Relaxed structures: BaSrO2

In BaSrO2, every Ba atom was replaced by Ca or Pb. Each began in the structure of BaSrO2, and the atoms and the lattice relaxed within its symmetry.

BaSrO2 (P-3m1), relaxed in HSE06:
{"group": "P-3m1", "cell": {"a": 3.661, "c": 12.828}, "sites": [["Ba", "2d", "1/3", "2/3", 0.6303], ["O", "1a", 0, 0, 0], ["O", "1b", 0, 0, 0.5], ["O", "2c", 0, 0, 0.2392], ["Sr", "2d", "1/3", "2/3", 0.1198]]}

BaSrO2 (P-3m1), relaxed in PBEsol:
{"group": "P-3m1", "cell": {"a": 3.631, "c": 12.732}, "sites": [["Ba", "2d", "1/3", "2/3", 0.6304], ["O", "1a", 0, 0, 0], ["O", "1b", 0, 0, 0.5], ["O", "2c", 0, 0, 0.239], ["Sr", "2d", "1/3", "2/3", 0.1198]]}

BaSrO2 (P-3m1), relaxed in r2SCAN:
{"group": "P-3m1", "cell": {"a": 3.664, "c": 12.866}, "sites": [["Ba", "2d", "1/3", "2/3", 0.6305], ["O", "1a", 0, 0, 0], ["O", "1b", 0, 0, 0.5], ["O", "2c", 0, 0, 0.2386], ["Sr", "2d", "1/3", "2/3", 0.1196]]}

SrCaO2 (P-3m1), relaxed in PBEsol:
{"group": "P-3m1", "cell": {"a": 3.404, "c": 11.948}, "sites": [["Ca", "2d", "1/3", "2/3", 0.6198], ["O", "1a", 0, 0, 0], ["O", "1b", 0, 0, 0.5], ["O", "2c", 0, 0, 0.2606], ["Sr", "2d", "1/3", "2/3", 0.1303]]}

SrCaO2 (P-3m1), relaxed in r2SCAN:
{"group": "P-3m1", "cell": {"a": 3.426, "c": 12.041}, "sites": [["Ca", "2d", "1/3", "2/3", 0.6197], ["O", "1a", 0, 0, 0], ["O", "1b", 0, 0, 0.5], ["O", "2c", 0, 0, 0.2608], ["Sr", "2d", "1/3", "2/3", 0.1303]]}

SrPbO2 (P-3m1), unstable to distortion according to a learned potential, relaxed in PBEsol:
{"group": "P-3m1", "cell": {"a": 3.542, "c": 12.419}, "sites": [["O", "1a", 0, 0, 0], ["O", "1b", 0, 0, 0.5], ["O", "2c", 0, 0, 0.2428], ["Pb", "2d", "1/3", "2/3", 0.6265], ["Sr", "2d", "1/3", "2/3", 0.1241]]}

SrPbO2 (P-3m1), unstable to distortion according to a learned potential, relaxed in r2SCAN:
{"group": "P-3m1", "cell": {"a": 3.568, "c": 12.5}, "sites": [["O", "1a", 0, 0, 0], ["O", "1b", 0, 0, 0.5], ["O", "2c", 0, 0, 0.2438], ["Pb", "2d", "1/3", "2/3", 0.6262], ["Sr", "2d", "1/3", "2/3", 0.1243]]}

SrPbO2 (P-3m1), held on the lattice of BaSrO2, relaxed in HSE06:
{"group": "P-3m1", "cell": {"a": 3.661, "c": 12.828}, "sites": [["O", "1a", 0, 0, 0], ["O", "1b", 0, 0, 0.5], ["O", "2c", 0, 0, 0.2446], ["Pb", "2d", "1/3", "2/3", 0.626], ["Sr", "2d", "1/3", "2/3", 0.1245]]}

SrPbO2 (P-3m1), held on the lattice of BaSrO2, relaxed in PBEsol:
{"group": "P-3m1", "cell": {"a": 3.631, "c": 12.732}, "sites": [["O", "1a", 0, 0, 0], ["O", "1b", 0, 0, 0.5], ["O", "2c", 0, 0, 0.2432], ["Pb", "2d", "1/3", "2/3", 0.6261], ["Sr", "2d", "1/3", "2/3", 0.1244]]}

SrPbO2 (P-3m1), held on the lattice of BaSrO2, relaxed in r2SCAN:
{"group": "P-3m1", "cell": {"a": 3.664, "c": 12.866}, "sites": [["O", "1a", 0, 0, 0], ["O", "1b", 0, 0, 0.5], ["O", "2c", 0, 0, 0.244], ["Pb", "2d", "1/3", "2/3", 0.6259], ["Sr", "2d", "1/3", "2/3", 0.1246]]}
